Relaxed structures: Sn2GeSiO8

One point defect at a time was put into Sn2GeSiO8: O vacancy (site 3 of 4); Sn vacancy (site 1 of 2). The perfect cell has 24 atoms. Its lattice was held, and the atoms relaxed.

Sn2GeSiO8 (Cmm2), relaxed in LDA (VASP):
{"group": "Cmm2", "cell": {"a": 6.35, "b": 6.366, "c": 5.997}, "sites": [["Ge", "2a", 0, 0, 0.9885], ["O", "4d", 0.1821, 0.5, 0.5287], ["O", "4d", 0.1959, 0.5, 0.9731], ["O", "4e", 0, 0.1857, 0.2328], ["O", "4e", 0, 0.2104, 0.7654], ["Si", "2b", 0, 0.5, 0.7572], ["Sn", "2a", 0, 0, 0.5102], ["Sn", "2b", 0, 0.5, 0.2443]]}

A neutral O vacancy (site 3 of 4) in Sn2GeSiO8 (Cmm2), 24-atom cell, relaxed in LDA (VASP):
23
Lattice="0 6.3499 0 -6.3658 0 0 3.1829 -3.175 5.9972" pbc="T T T"
O -5.132 0 1.364
O -4.387 3.175 1.355
O -2.027 3.175 1.409
Sn -3.107 0 1.456
O -1.106 0 1.488
Sn -0.029 3.175 1.464
Sn -3.224 3.175 3.057
O -3.299 -1.143 3.194
Sn 0.323 0 3.227
O -3.299 1.143 3.194
O -0.021 2.022 3.171
O -0.021 4.328 3.171
Si -2.999 0 4.524
O -1.36 0 4.541
Si -0.019 3.175 4.525
O -1.88 3.175 4.594
O 1.825 3.175 4.596
O 0.007 -1.939 5.819
O -3.29 -1.209 5.785
O -3.29 1.209 5.785
O 0.007 1.939 5.819
Ge 0.004 0 5.872
Ge 3.156 3.175 5.958

A neutral Sn vacancy (site 1 of 2) in Sn2GeSiO8 (Cmm2), 24-atom cell, spin-polarized, relaxed in LDA (VASP):
23
Lattice="0 6.3499 0 -6.3658 0 0 3.1829 -3.175 5.9972" pbc="T T T"
O -5.192 0 1.356
O -1.174 0 1.356
O -4.372 3.175 1.387
O -1.994 3.175 1.387
Sn 0 3.175 1.477
Sn 0 0 3.02
Sn -3.183 3.175 3.01
O 0 2.02 3.172
O 0 4.33 3.172
O -3.183 -1.153 3.293
O -3.183 1.153 3.293
Si -3.183 0 4.542
O -1.327 0 4.612
O 1.327 0 4.612
O -1.842 3.175 4.583
Si 0 3.175 4.571
O 1.842 3.175 4.583
O 0 -1.904 5.742
O 0 1.904 5.742
O -3.183 -1.235 5.839
O -3.183 1.235 5.839
Ge -3.183 3.175 5.939
Ge 0 0 5.965
